Au5Ag6In3 (P3m1)

The starting structure is that of Ag (P6_3/mmc), with 5/14 of the Ag replaced by Au and 3/14 of the Ag replaced by In in one ordered arrangement.

The geometry is from PBEsol (VASP, 450 eV cutoff) under symmetry constraints. Values from the machine-learned potential PET-OMat-S follow a separate relaxation.

Computing times, on virtual CPUs of a shared server
Method | k-points | One run
PBEsol (VASP) | 12×12×1 | 2.6 min on 2 CPUs
PET-OMat-S | n/a | under 1 s on 1 CPU
One run is the wall time to compute the 14-atom cell from scratch, at fixed geometry with those k-points, plus any analysis of its bands, orbitals and charges, which differs between methods.

The density of states is a broadened average over interpolated bands, and can be 20% or more from the value at the Fermi level itself. The k-mesh alone can make changes of about 3% in the density of states, so its trend here is hardly resolved.

The crystal is trigonal (P3m1). Its primitive cell in fractional coordinates:
a, b, c = 2.99, 2.99, 32.523 Å; α, β, γ = 90°, 90°, 120°
Ag 0 0 0.1025
Ag 0.6667 0.3333 0.3199
Ag 0.6667 0.3333 0.4676
Ag 0 0 0.5372
Ag 0.6667 0.3333 0.754
Ag 0 0 0.8233
In 0 0 0.2456
In 0 0 0.3942
In 0.6667 0.3333 0.6107
Au 0.6667 0.3333 0.0331
Au 0.6667 0.3333 0.1726
Au 0 0 0.6837
Au 0.6667 0.3333 0.8928
Au 0 0 0.9629

At 0 K, PET-OMat-S finds a vibration that is very soft or unstable.

Property | Method and value
Formation energy (eV/atom) | PBEsol gives 0.015, PET-OMat-S gives 0.005
Volume per atom (Å³) | PBEsol gives 17.99, PET-OMat-S gives 19.24
Density of states within 0.4 eV of E_F (states/eV per atom) | PBEsol gives 0.27

It has no band gap in PBEsol.